Crystal record: B5AlSb3As3 (P3m1)

This crystal was built from Ga5AlP3As3 (P3m1; itself made from GaP by substitution) by replacing P by Sb, then replacing Ga by B.

How was it computed?
VASP relaxed the cell in PBEsol, with PBE PAW potentials (B, Al, As, Sb), a 520 eV cutoff, Gaussian smearing of 0.1 eV. A copy was also relaxed with the machine-learned potential MACE-MPA-0.

Computing times, on virtual CPUs of a shared Intel Xeon server
Method | k-points | One run
PBEsol (VASP) | 10×10×2 | 2 min on 1 CPU
mTASK (VASP) | 10×10×2 | 3.8 min on 1 CPU
HSE06 (VASP) | 6×6×1 | 7 min on 8 CPUs
MACE-MPA-0 | n/a | under 1 s on 1 CPU
One run is the wall time to compute the 12-atom cell from scratch, at fixed geometry with those k-points, plus any analysis of its bands, orbitals and charges, which differs between methods.

A machine-learned potential finds that this structure, once disturbed, distorts and gains at least 28 meV per atom. The density of states is a broadened average over interpolated bands, and can be 20% or more from the value at the Fermi level itself.

Where are the atoms?
data_B5AlSb3As3
_symmetry_space_group_name_H-M 'P3m1'
_symmetry_Int_Tables_number 156
_cell_length_a 3.545
_cell_length_b 3.545
_cell_length_c 18.677
_cell_angle_alpha 90
_cell_angle_beta 90
_cell_angle_gamma 120
loop_
_atom_site_label
_atom_site_fract_x
_atom_site_fract_y
_atom_site_fract_z
Al1 0 0 0.5173
Sb1 0.3333 0.6667 0.2641
Sb2 0.6667 0.3333 0.4286
Sb3 0 0 0.6598
B1 0 0 0.9957
B2 0.3333 0.6667 0.1416
B3 0.6667 0.3333 0.3072
B4 0.3333 0.6667 0.7043
B5 0.6667 0.3333 0.8496
As1 0 0 0.1069
As2 0.3333 0.6667 0.8143
As3 0.6667 0.3333 0.9606

What does the calculation predict?
Property | PBEsol | MACE-MPA-0
Formation energy (eV/atom) | 0.278 | 0.222
Volume per atom (Å³) | 16.94 | 17.30
Density of states within 0.4 eV of E_F (states/eV per atom) | 0.21 | n/a
Highest phonon at Γ (cm⁻¹) | 672 | 525

It has no band gap in PBEsol.

What is known of its stability?
At 0 K, PBEsol finds it unstable against strain. In PBEsol it is unstable against its elements.